Crystal record: Mg2CdSn5Se8 (Pm)

This crystal was built from Mg2CdSn5O8 (Pm; itself made from SnO by substitution) by replacing O by Se.

Method
Structure relaxed by rev-vdW-DF2 in the program VASP. Also run on that structure: the hybrid HSE06@PBE (GPAW) and r2SCAN (VASP).

Computing times, on virtual CPUs of a shared server
Method | k-points | One run
rev-vdW-DF2 (VASP) | 3×6×2 | not given
r2SCAN (VASP) | 3×6×2 | not given
HSE06@PBE (GPAW) | 2×3×1 | 4 min on 8 CPUs
One run is the wall time to compute the 16-atom cell from scratch, at fixed geometry with those k-points, plus any analysis of its bands, orbitals and charges, which differs between methods.

An atom moved by 1.6 Å as the cell relaxed, so its bonds may not be those that it was built with. The cell's proportions changed by 37% as it relaxed. In r2SCAN, the valence edge lies off the points of symmetry and was only roughly located, which at times puts the hole mass 10% or more off.

Structure
The crystal is monoclinic (Pm). Its primitive cell in fractional coordinates:
a, b, c = 11.288, 4.137, 9.991 Å; α, β, γ = 90°, 108.11°, 90°
Se 0.207 0.5 0.0226
Se 0.9186 0 0.7984
Se 0.806 0.5 0.1275
Se 0.4719 0 0.0079
Se 0.5998 0.5 0.6746
Se 0.3026 0 0.414
Se 0.0388 0.5 0.5547
Se 0.7275 0 0.4061
Mg 0.8087 0.5 0.5882
Mg 0.5452 0 0.5133
Cd 0.9663 0.5 0.9892
Sn 0.1763 0 0.8199
Sn 0.6906 0 0.9338
Sn 0.3136 0.5 0.6072
Sn 0.9592 0 0.3533
Sn 0.4677 0.5 0.1892

Cd has 4 Se at 2.60 to 2.75 Å.

Properties
Property | Method and value
Band gap (eV) | rev-vdW-DF2 gives 0.71, HSE06@PBE gives 1.14, r2SCAN gives 0.91
Formation energy (eV/atom) | rev-vdW-DF2 gives −0.597
Volume per atom (Å³) | rev-vdW-DF2 gives 27.72
Harmonic-mean electron mass (m_e) | rev-vdW-DF2 gives 0.256, r2SCAN gives 0.279
Harmonic-mean hole mass (m_e) | r2SCAN gives 1.01

In rev-vdW-DF2 the gap is nearly direct; the valence edge is mainly Se p and Sn s. Local-orbital LDA in the program CP2K disagrees on the harmonic-mean hole mass, giving 0.62 m_e.